Relaxed structures: YAgSSe

One point defect at a time was put into YAgSSe: S-on-Se antisite; Y vacancy (next to 4 S and 2 Se). The perfect cell has 32 atoms. Its lattice was held, and the atoms relaxed.

YAgSSe (Cmm2), relaxed in PBEsol (VASP):
{"group": "Cmm2", "cell": {"a": 9.003, "b": 9.466, "c": 4.161}, "sites": [["Ag", "4c", 0.25, 0.25, 0.9995], ["S", "4d", 0.2004, 0, 0.759], ["Se", "4e", 0, 0.2955, 0.3231], ["Y", "2a", 0, 0, 0.2453], ["Y", "2b", 0, 0.5, 0.8309]]}

A neutral S-on-Se antisite in YAgSSe (Cmm2), 32-atom cell, relaxed in r2SCAN (VASP):
32
Lattice="9.183 0 0 0 -9.6754 0 -4.5915 4.8377 -8.3456" pbc="T T T"
Ag -2.3 -2.408 -8.303
Ag 2.3 -2.408 -8.303
Y 4.591 -4.845 -7.578
Y 0 0.071 -7.504
S -1.827 -4.855 -7.393
S 1.827 -4.855 -7.393
S -2.765 0.028 -7.387
S 2.765 0.028 -7.387
Se 4.591 -2.88 -5.467
Se 0 -1.983 -5.477
Se 4.591 2.873 -5.471
S 0 1.937 -5.416
Y 0 -4.926 -5.297
Y 4.591 -0.004 -5.281
Ag 2.29 -2.429 -4.156
Ag 6.893 -2.429 -4.156
Ag -2.263 2.403 -4.206
Ag 2.263 2.403 -4.206
Y 4.592 -4.852 -3.384
Y 0 0.028 -3.437
S 1.824 -4.866 -3.233
S 7.359 -4.866 -3.233
S 2.759 0.014 -3.226
S 6.424 0.014 -3.226
Se 0 -7.708 -1.288
Se 4.592 -2.861 -1.302
Se 0 -1.958 -1.333
Se 4.591 -6.77 -1.245
Y 0 -4.832 -1.114
Y 4.591 0.028 -1.115
Ag 2.283 -2.411 -0.004
Ag 6.9 -2.411 -0.004

A neutral S-on-Se antisite in YAgSSe (Cmm2), 32-atom cell, relaxed in PBEsol (VASP):
32
Lattice="9.0027 0 0 0 -9.466 0 -4.5014 4.733 -8.3213" pbc="T T T"
Ag -2.258 -2.352 -8.295
Ag 2.258 -2.352 -8.295
Y 4.501 -4.743 -7.621
Y 0 0.079 -7.537
S -1.802 -4.75 -7.324
S 1.802 -4.75 -7.324
S -2.703 0.032 -7.315
S 2.703 0.032 -7.315
Se 4.501 -2.808 -5.498
Se 0 -1.959 -5.506
Se 4.501 2.797 -5.5
S 0 1.91 -5.427
Y 0 -4.819 -5.21
Y 4.501 -0.006 -5.185
Ag -2.246 -2.379 -4.162
Ag 2.246 -2.379 -4.162
Ag -2.222 2.349 -4.202
Ag 2.222 2.349 -4.202
Y 0 0.022 -3.491
Y 4.501 -4.749 -3.438
S 1.797 -4.76 -3.176
S 7.205 -4.76 -3.176
S 2.693 0.01 -3.166
S 6.31 0.01 -3.166
Se 0 -1.93 -1.375
Se 0 -7.531 -1.329
Se 4.501 -6.626 -1.276
Se 4.501 -2.786 -1.344
Y 0 -4.729 -1.031
Y 4.501 0.028 -1.033
Ag 2.239 -2.357 -0.022
Ag 6.764 -2.357 -0.022

A neutral Y vacancy (next to 4 S and 2 Se) in YAgSSe (Cmm2), 32-atom cell, relaxed in r2SCAN (VASP):
{"group": "Imm2", "cell": {"a": 9.183, "b": 9.675, "c": 16.691}, "sites": [["Ag", "8e", 0.2427, 0.2591, 0.2447], ["Ag", "8e", 0.2497, 0.2496, 0.9815], ["S", "4c", 0.1969, 0.5, 0.9515], ["S", "4c", 0.2, 0.5, 0.7036], ["S", "4c", 0.2055, 0.5, 0.4589], ["S", "4c", 0.2116, 0.5, 0.1903], ["Se", "4d", 0, 0.2039, 0.8296], ["Se", "4d", 0, 0.2048, 0.5734], ["Se", "4d", 0, 0.2054, 0.0784], ["Se", "4d", 0, 0.2079, 0.3296], ["Y", "2a", 0, 0, 0.2109], ["Y", "2a", 0, 0, 0.4468], ["Y", "2a", 0, 0, 0.7005], ["Y", "2a", 0, 0, 0.9566], ["Y", "2b", 0, 0.5, 0.0814], ["Y", "2b", 0, 0.5, 0.5727], ["Y", "2b", 0, 0.5, 0.8239]]}

A neutral Y vacancy (next to 4 S and 2 Se) in YAgSSe (Cmm2), 32-atom cell, relaxed in PBEsol (VASP):
{"group": "Imm2", "cell": {"a": 9.003, "b": 9.466, "c": 16.643}, "sites": [["Ag", "8e", 0.2442, 0.2586, 0.2446], ["Ag", "8e", 0.2498, 0.2481, 0.9915], ["S", "4c", 0.1972, 0.5, 0.9471], ["S", "4c", 0.2004, 0.5, 0.6976], ["S", "4c", 0.2036, 0.5, 0.4484], ["S", "4c", 0.2092, 0.5, 0.1877], ["Se", "4d", 0, 0.2044, 0.0817], ["Se", "4d", 0, 0.2044, 0.5777], ["Se", "4d", 0, 0.2047, 0.8301], ["Se", "4d", 0, 0.2127, 0.3303], ["Y", "2a", 0, 0, 0.2149], ["Y", "2a", 0, 0, 0.449], ["Y", "2a", 0, 0, 0.705], ["Y", "2a", 0, 0, 0.958], ["Y", "2b", 0, 0.5, 0.074], ["Y", "2b", 0, 0.5, 0.5636], ["Y", "2b", 0, 0.5, 0.8177]]}
